Relaxed structures: MoSeTe

In MoSeTe, every Mo atom was replaced by Zr or W. Each began in the structure of MoSeTe, and the atoms and the lattice relaxed within its symmetry.

MoSeTe (P63mc), relaxed in rVV10:
{"group": "P6_3mc", "cell": {"a": 3.477, "c": 13.628}, "sites": [["Mo", "2b", "1/3", "2/3", 0.2437], ["Se", "2b", "1/3", "2/3", 0.6242], ["Te", "2b", "1/3", "2/3", 0.8822]]}

ZrSeTe (P63mc), relaxed in rVV10 (doubtful):
{"group": "P6_3mc", "cell": {"a": 3.851, "c": 13.56}, "sites": [["Se", "2b", "1/3", "2/3", 0.624], ["Te", "2b", "1/3", "2/3", 0.8859], ["Zr", "2b", "1/3", "2/3", 0.2401]]}

ZrSeTe (P63mc), held on the lattice of MoSeTe, relaxed in rVV10:
{"group": "P6_3mc", "cell": {"a": 3.477, "c": 13.633}, "sites": [["Se", "2b", "1/3", "2/3", 0.6133], ["Te", "2b", "1/3", "2/3", 0.8975], ["Zr", "2b", "1/3", "2/3", 0.2392]]}
